CdSiS3 (P3m1)

The starting structure is that of In2Se3 (C2/m), with Se replaced by S and In replaced by equal parts of Cd and Si in one ordered arrangement.

Method
Structure relaxed by PBE+D3(BJ) in the program VASP.

Computing times, on virtual CPUs of a shared server
Method | k-points | One run
PBE+D3(BJ) (VASP) | 13×13×4 | not given
r2SCAN+D3(BJ) (GPAW) | 13×13×4 | 3.2 min on 2 CPUs
One run is the wall time to compute the 5-atom cell from scratch, at fixed geometry with those k-points, plus any analysis of its bands, orbitals and charges, which differs between methods.

The density of states is a broadened average over interpolated bands, and can be 20% or more from the value at the Fermi level itself. PBE+D3(BJ): This metal's shear constants change too much with the k-mesh or smearing to give. The formation energy's elemental references include the S8 molecule.

Properties
Property | PBE+D3(BJ)
Formation energy (eV/atom) | −0.374
Volume per atom (Å³) | 19.04
Bulk modulus (GPa) | 43
Density of states at E_F (states/eV per atom) | 0.31
Highest phonon at Γ (cm⁻¹) | 478

It has no band gap in PBE+D3(BJ), and the states at the Fermi level are mainly S p.

Stability
At 0 K, PBE+D3(BJ) finds no imaginary vibration at the zone centre.

Structure
Trigonal, P3m1 (No. 156), with a = 3.461 Å, c = 9.178 Å
Si 1b (1/3, 2/3, 0.811)
S 1a (0, 0, 0.961), 1b (1/3, 2/3, 0.356), 1c (2/3, 1/3, 0.678)
Cd 1c (2/3, 1/3, 0.194)